Relaxed structures: Ni2GeSi

In Ni2GeSi, every Ni atom was replaced by Pd or Pt. Each began in the structure of Ni2GeSi, and the atoms and the lattice relaxed within its symmetry.

Ni2GeSi (Pmm2), relaxed in PBEsol (VASP):
{"group": "Pmm2", "cell": {"a": 3.161, "b": 3.213, "c": 4.754}, "sites": [["Ge", "1a", 0, 0, 0.8401], ["Ni", "1a", 0, 0, 0.3409], ["Ni", "1d", 0.5, 0.5, 0.6526], ["Si", "1d", 0.5, 0.5, 0.1664]]}

Ni2GeSi (Pmm2), relaxed in MS2 (VASP):
{"group": "Pmm2", "cell": {"a": 3.155, "b": 3.207, "c": 4.746}, "sites": [["Ge", "1a", 0, 0, 0.8395], ["Ni", "1a", 0, 0, 0.3424], ["Ni", "1d", 0.5, 0.5, 0.6513], ["Si", "1d", 0.5, 0.5, 0.1668]]}

Pd2GeSi (started in P4mm), relaxed in MS2 (VASP):
{"group": "Pmm2", "cell": {"a": 3.388, "b": 3.394, "c": 5.096}, "sites": [["Ge", "1a", 0, 0, 0.1583], ["Pd", "1a", 0, 0, 0.6659], ["Pd", "1d", 0.5, 0.5, 0.3409], ["Si", "1d", 0.5, 0.5, 0.835]]}

Pt2GeSi (P4mm), relaxed in MS2 (VASP):
{"group": "P4mm", "cell": {"a": 3.458, "c": 5.0}, "sites": [["Ge", "1a", 0, 0, 0.1661], ["Pt", "1a", 0, 0, 0.6741], ["Pt", "1b", 0.5, 0.5, 0.3309], ["Si", "1b", 0.5, 0.5, 0.8289]]}

Pt2GeSi (started in P4mm), relaxed in PBE (SIESTA):
{"group": "Pmm2", "cell": {"a": 3.518, "b": 3.523, "c": 5.093}, "sites": [["Ge", "1a", 0, 0, 0.8321], ["Pt", "1a", 0, 0, 0.3224], ["Pt", "1d", 0.5, 0.5, 0.6716], ["Si", "1d", 0.5, 0.5, 0.1739]]}

Pt2GeSi (Pmm2), held on the lattice of Ni2GeSi, relaxed in PBEsol (VASP):
{"group": "Pmm2", "cell": {"a": 3.159, "b": 3.214, "c": 4.754}, "sites": [["Ge", "1a", 0, 0, 0.8466], ["Pt", "1a", 0, 0, 0.3336], ["Pt", "1d", 0.5, 0.5, 0.6618], ["Si", "1d", 0.5, 0.5, 0.1581]]}

Pt2GeSi (Pmm2), held on the lattice of Ni2GeSi, relaxed in MS2 (VASP):
{"group": "Pmm2", "cell": {"a": 3.157, "b": 3.206, "c": 4.746}, "sites": [["Ge", "1a", 0, 0, 0.8473], ["Pt", "1a", 0, 0, 0.3346], ["Pt", "1d", 0.5, 0.5, 0.6605], ["Si", "1d", 0.5, 0.5, 0.1576]]}

Pt2GeSi (Pmm2), held on the lattice of Ni2GeSi, relaxed in PBE (SIESTA):
{"group": "Pmm2", "cell": {"a": 3.196, "b": 3.271, "c": 4.836}, "sites": [["Ge", "1a", 0, 0, 0.8472], ["Pt", "1a", 0, 0, 0.3329], ["Pt", "1d", 0.5, 0.5, 0.6615], ["Si", "1d", 0.5, 0.5, 0.1584]]}
